Relaxed structures: Ru3Pt2Ni

Films of Ru3Pt2Ni with (11-20) faces were cut to different thicknesses. Each has the bulk's composition, and bare surfaces. The in-plane lattice was held at the bulk's, and all atoms relaxed.

The (11-20) surface of Ru3Pt2Ni (P3m1), 4.1 Å film, spin-polarized, relaxed in PBEsol:
18
Lattice="12.8068 0 0 0 4.6853 0 0 0 15.7021" pbc="T T F"
Pt 5.271 3.965 6.507
Pt 9.631 4.033 6.51
Ru 7.434 0.643 6.685
Ni 3.14 0.673 6.711
Ru 11.858 0.661 6.666
Ru 1.102 4.04 6.669
Pt 5.212 1.632 7.851
Ru 1.162 1.727 7.851
Pt 9.601 1.72 7.851
Ni 3.198 3.046 7.851
Ru 7.393 3.016 7.851
Ru 11.821 2.996 7.851
Ru 7.434 0.643 9.017
Ni 3.14 0.673 8.991
Ru 11.858 0.661 9.037
Ru 1.102 4.04 9.033
Pt 5.271 3.965 9.195
Pt 9.631 4.033 9.192

The (11-20) surface of Ru3Pt2Ni (P3m1), 4.1 Å film, spin-polarized, relaxed in r2SCAN (doubtful):
18
Lattice="12.8488 0 0 0 4.71 0 0 0 15.7021" pbc="T T F"
Pt 5.273 3.998 6.485
Pt 9.67 4.045 6.487
Ru 11.877 0.697 6.638
Ru 1.113 4.001 6.639
Ni 3.176 0.697 6.709
Ru 7.453 0.662 6.676
Ru 1.127 1.661 7.851
Pt 5.223 1.672 7.851
Pt 9.658 1.715 7.851
Ru 7.429 3.035 7.851
Ni 3.176 3.052 7.851
Ru 11.903 3.053 7.851
Ni 3.176 0.697 8.993
Ru 7.453 0.662 9.026
Ru 11.877 0.697 9.064
Ru 1.113 4.001 9.064
Pt 5.273 3.998 9.217
Pt 9.67 4.045 9.215

The (11-20) surface of Ru3Pt2Ni (P3m1), 5.4 Å film, relaxed in PBEsol:
24
Lattice="12.8068 0 0 0 4.6853 0 0 0 17.0531" pbc="T T F"
Pt 5.218 3.937 6.522
Pt 9.698 3.985 6.512
Ru 11.913 0.768 6.637
Ru 1.085 3.993 6.64
Ru 7.428 0.612 6.807
Ni 3.083 0.677 6.813
Pt 5.212 1.586 7.753
Pt 9.64 1.637 7.761
Ni 3.157 3.081 7.814
Ru 7.422 3.058 7.752
Ru 1.124 1.661 7.897
Ru 11.861 3.117 7.865
Ni 3.157 0.738 9.239
Ru 11.861 0.774 9.188
Ru 1.124 4.004 9.156
Ru 7.422 0.715 9.301
Pt 5.212 3.929 9.301
Pt 9.64 3.98 9.292
Ni 3.083 3.02 10.241
Ru 7.428 2.955 10.246
Ru 1.085 1.651 10.413
Ru 11.913 3.111 10.416
Pt 5.218 1.594 10.532
Pt 9.698 1.642 10.541

The (11-20) surface of Ru3Pt2Ni (P3m1), 5.4 Å film, relaxed in r2SCAN:
24
Lattice="12.8488 0 0 0 4.71 0 0 0 17.0531" pbc="T T F"
Pt 5.194 3.963 6.497
Pt 9.76 4.01 6.494
Ru 11.969 0.775 6.626
Ru 1.092 4.037 6.632
Ni 3.081 0.684 6.799
Ru 7.448 0.566 6.85
Pt 5.224 1.592 7.736
Pt 9.67 1.643 7.745
Ru 7.443 3.064 7.707
Ni 3.169 3.099 7.824
Ru 1.136 1.693 7.901
Ru 11.908 3.133 7.878
Ni 3.169 0.744 9.229
Ru 11.908 0.778 9.175
Ru 1.136 4.048 9.152
Ru 7.443 0.709 9.346
Pt 5.224 3.947 9.317
Pt 9.67 3.998 9.308
Ru 7.448 2.921 10.203
Ni 3.081 3.039 10.254
Ru 1.092 1.682 10.422
Ru 11.969 3.13 10.427
Pt 5.194 1.608 10.556
Pt 9.76 1.655 10.559

The (11-20) surface of Ru3Pt2Ni (P3m1), 6.8 Å film, relaxed in PBEsol:
30
Lattice="12.8068 0 0 0 4.6853 0 0 0 18.4042" pbc="T T F"
Pt 9.7 4.004 6.489
Ru 11.916 0.747 6.638
Ru 1.091 3.939 6.649
Pt 5.212 3.965 6.559
Ru 7.433 0.63 6.735
Ni 3.079 0.642 6.836
Pt 5.215 1.613 7.747
Pt 9.654 1.638 7.752
Ru 7.437 3.062 7.787
Ru 11.866 3.104 7.85
Ru 1.124 1.629 7.887
Ni 3.131 3.063 7.91
Ni 3.148 0.761 9.202
Ru 11.858 0.803 9.202
Ru 7.428 0.882 9.202
Ru 1.107 3.921 9.202
Pt 5.257 3.916 9.202
Pt 9.584 3.927 9.202
Ru 1.124 1.629 10.517
Ni 3.131 3.063 10.495
Ru 7.437 3.062 10.617
Ru 11.866 3.104 10.554
Pt 5.215 1.613 10.657
Pt 9.654 1.638 10.653
Ni 3.079 0.642 11.569
Ru 7.433 0.63 11.67
Ru 11.916 0.747 11.766
Ru 1.091 3.939 11.756
Pt 5.212 3.965 11.845
Pt 9.7 4.004 11.916

The (11-20) surface of Ru3Pt2Ni (P3m1), 6.8 Å film, relaxed in r2SCAN:
30
Lattice="12.8488 0 0 0 4.71 0 0 0 18.4042" pbc="T T F"
Pt 5.197 3.99 6.547
Pt 9.756 4.034 6.463
Ru 11.968 0.747 6.632
Ru 1.091 3.969 6.635
Ru 7.454 0.599 6.738
Ni 3.079 0.644 6.836
Pt 5.229 1.624 7.724
Pt 9.684 1.65 7.733
Ru 7.464 3.081 7.769
Ru 11.912 3.116 7.845
Ru 1.137 1.649 7.886
Ni 3.138 3.077 7.908
Ni 3.162 0.76 9.202
Ru 11.903 0.81 9.202
Ru 7.446 0.894 9.202
Ru 1.116 3.946 9.202
Pt 5.277 3.932 9.202
Pt 9.609 3.945 9.202
Ru 1.137 1.649 10.518
Ni 3.138 3.077 10.496
Ru 7.464 3.081 10.636
Ru 11.912 3.116 10.559
Pt 5.229 1.624 10.681
Pt 9.684 1.65 10.671
Ni 3.079 0.644 11.568
Ru 7.454 0.599 11.666
Ru 11.968 0.747 11.772
Ru 1.091 3.969 11.769
Pt 5.197 3.99 11.858
Pt 9.756 4.034 11.942

The (11-20) surface of Ru3Pt2Ni (P3m1), 8.1 Å film, relaxed in PBEsol:
36
Lattice="12.8068 0 0 0 4.6853 0 0 0 19.7552" pbc="T T F"
Pt 5.247 3.96 6.519
Pt 9.671 4.005 6.492
Ru 11.924 0.763 6.627
Ru 1.1 3.929 6.642
Ru 7.432 0.677 6.74
Ni 3.09 0.623 6.897
Pt 9.658 1.642 7.742
Pt 5.219 1.607 7.767
Ru 7.431 3.048 7.767
Ru 1.111 1.62 7.903
Ni 3.132 3.041 7.922
Ru 11.88 3.114 7.859
Ru 7.421 0.801 9.202
Ru 11.859 0.798 9.188
Ru 1.103 3.938 9.194
Pt 5.241 3.906 9.194
Pt 9.61 3.92 9.192
Ni 3.131 0.776 9.285
Ni 3.131 3.119 10.47
Ru 1.103 1.595 10.561
Pt 5.241 1.563 10.561
Pt 9.61 1.577 10.563
Ru 7.421 3.143 10.553
Ru 11.859 3.14 10.567
Ni 3.132 0.698 11.833
Ru 11.88 0.771 11.896
Ru 1.111 3.963 11.852
Ru 7.431 0.705 11.989
Pt 5.219 3.949 11.988
Pt 9.658 3.985 12.013
Ni 3.09 2.966 12.858
Ru 7.432 3.02 13.015
Ru 1.1 1.587 13.113
Ru 11.924 3.105 13.128
Pt 5.247 1.617 13.236
Pt 9.671 1.663 13.263

The (11-20) surface of Ru3Pt2Ni (P3m1), 8.1 Å film, relaxed in r2SCAN:
36
Lattice="12.8488 0 0 0 4.71 0 0 0 19.7552" pbc="T T F"
Pt 5.252 3.985 6.487
Pt 9.713 4.034 6.47
Ru 11.977 0.767 6.618
Ru 1.101 3.95 6.617
Ru 7.455 0.67 6.74
Ni 3.089 0.613 6.895
Pt 5.223 1.616 7.741
Pt 9.694 1.656 7.723
Ru 7.452 3.056 7.73
Ru 1.123 1.636 7.899
Ni 3.139 3.059 7.912
Ru 11.93 3.132 7.852
Ru 7.438 0.809 9.202
Ru 11.906 0.804 9.183
Pt 5.257 3.919 9.184
Pt 9.635 3.938 9.184
Ru 1.112 3.964 9.187
Ni 3.143 0.782 9.286
Ni 3.143 3.137 10.469
Ru 1.112 1.609 10.568
Pt 5.257 1.564 10.571
Pt 9.635 1.583 10.571
Ru 7.438 3.164 10.554
Ru 11.906 3.159 10.573
Ni 3.139 0.704 11.843
Ru 11.93 0.777 11.903
Ru 1.123 3.991 11.856
Ru 7.452 0.701 12.025
Pt 5.223 3.971 12.015
Pt 9.694 4.011 12.032
Ni 3.089 2.968 12.86
Ru 7.455 3.025 13.015
Ru 1.101 1.595 13.138
Ru 11.977 3.122 13.137
Pt 5.252 1.63 13.268
Pt 9.713 1.679 13.285
